Relaxed structures: TlSbPBr

Films of TlSbPBr with (11-20) faces were cut to different thicknesses. Each has the bulk's composition, and bare surfaces. Indices refer to the conventional cell of the ordered crystal (R3m). The in-plane lattice was held at the bulk's, and all atoms relaxed.

TlSbPBr (R3m), relaxed in PBEsol (GPAW):
{"group": "R3m", "cell": {"a": 3.962, "c": 24.096}, "sites": [["Br", "3a", 0, 0, 0.2486], ["P", "3a", 0, 0, 0.7389], ["Sb", "3a", 0, 0, 0.0162], ["Tl", "3a", 0, 0, 0.4963]]}

The (11-20) surface of TlSbPBr (R3m), 6.0 Å film, relaxed in PBEsol (GPAW):
12
Lattice="8.3531 0.006 0 -1.8836 6.5981 0 0 0 16.9724" pbc="T T F"
Tl 2.179 6.422 6.044
Br 4.485 4.595 6.497
P 1.546 1.947 6.645
Sb -0.429 3.479 7.04
Sb 0.688 0.417 8.486
Br 5.214 1.218 8.486
Tl 3.128 3.12 8.486
P 0.751 5.271 8.486
Sb -0.429 3.479 9.933
P 1.546 1.947 10.327
Br 4.485 4.595 10.475
Tl 2.179 6.422 10.928
